Relaxed structures: Zr3InB

One point defect at a time was put into Zr3InB: B vacancy; Zr vacancy. The perfect cell has 35 atoms. Its lattice was held, and the atoms relaxed.

A neutral B vacancy in Zr3InB (Pm-3m), 35-atom cell, relaxed in r2SCAN:
{"group": "R-3", "cell": {"a": 17.426, "c": 8.067}, "sites": [["B", "18f", 0.0467, 0.2362, 0.1699], ["In", "3a", 0, 0, 0], ["In", "18f", 0.0478, 0.2386, 0.6676], ["Zr", "9e", 0, 0.5, 0], ["Zr", "18f", 0.0233, 0.1175, 0.3372], ["Zr", "18f", 0.0235, 0.6183, 0.3303], ["Zr", "18f", 0.0714, 0.8579, 0.9998]]}

A neutral B vacancy in Zr3InB (Pm-3m), 35-atom cell, relaxed in PBEsol:
{"group": "R-3", "cell": {"a": 17.267, "c": 7.993}, "sites": [["B", "18f", 0.0465, 0.2357, 0.1707], ["In", "3a", 0, 0, 0], ["In", "18f", 0.0478, 0.2391, 0.668], ["Zr", "9e", 0, 0.5, 0], ["Zr", "18f", 0.0233, 0.1172, 0.3379], ["Zr", "18f", 0.0235, 0.6182, 0.3295], ["Zr", "18f", 0.0713, 0.8582, 0.9998]]}

A neutral Zr vacancy in Zr3InB (Pm-3m), 35-atom cell, relaxed in r2SCAN:
34
Lattice="4.6573 -4.6573 -4.6573 -4.6573 0 -9.3145 9.3145 4.6573 0" pbc="T T T"
Zr 7.2 0.022 -11.654
B 2.321 -2.328 -11.631
Zr 4.627 -2.259 -11.599
In 4.66 0.001 -9.371
Zr 2.138 -2.323 -9.323
In 9.319 -0.047 -9.253
Zr 2.329 2.329 -9.315
Zr 7.134 2.332 -9.336
In -0.032 0.076 -9.211
Zr 4.658 -2.346 -7.125
Zr 4.664 2.251 -7.095
B 2.329 -2.329 -6.986
B 6.982 -2.347 -6.965
Zr -2.474 0.018 -6.986
Zr 2.325 0.005 -6.982
Zr 6.986 0 -6.986
Zr 11.646 -0.005 -6.99
B 6.99 2.347 -7.007
B 2.305 2.353 -6.982
Zr 9.314 2.346 -6.846
In 0 0 -4.657
In 4.652 0.047 -4.719
Zr 2.395 2.341 -4.654
Zr 6.919 2.316 -4.661
Zr 2.519 -2.334 -4.649
Zr 6.838 -2.332 -4.635
In 9.312 -0.001 -4.601
Zr 9.344 2.259 -2.373
B 2.336 -2.33 -2.34
Zr 2.474 -0.018 -2.328
Zr 6.772 -0.022 -2.318
B 7.009 2.304 -2.333
Zr 4.651 2.406 -2.219
In 9.346 4.581 -0.104

A neutral Zr vacancy in Zr3InB (Pm-3m), 35-atom cell, relaxed in PBEsol:
34
Lattice="4.6147 -4.6147 -4.6147 -4.6147 0 -9.2293 9.2293 4.6147 0" pbc="T T T"
Zr 7.155 0.019 -11.553
B 2.292 -2.306 -11.524
Zr 4.577 -2.233 -11.485
In 4.617 0.001 -9.3
Zr 7.081 2.306 -9.25
Zr 2.1 -2.297 -9.233
In 9.236 -0.052 -9.163
Zr 2.307 2.307 -9.229
In -0.043 0.082 -9.112
Zr 4.616 -2.318 -7.078
Zr 4.619 2.22 -7.051
B 2.307 -2.307 -6.922
B 6.919 -2.327 -6.9
Zr -2.463 0.015 -6.918
Zr 2.305 0.006 -6.918
Zr 6.922 0 -6.922
Zr 11.539 -0.006 -6.926
B 2.279 2.334 -6.917
B 6.925 2.327 -6.944
Zr 9.228 2.318 -6.766
In 4.608 0.052 -4.681
Zr 2.515 -2.318 -4.611
Zr 6.763 -2.306 -4.594
In 0 0 -4.615
Zr 2.378 2.323 -4.611
Zr 6.851 2.291 -4.619
In 9.227 -0.001 -4.544
Zr 9.267 2.233 -2.359
B 2.323 -2.308 -2.32
Zr 2.463 -0.015 -2.312
Zr 6.689 -0.019 -2.291
B 6.951 2.281 -2.312
Zr 4.61 2.395 -2.178
In 9.272 4.532 -0.117
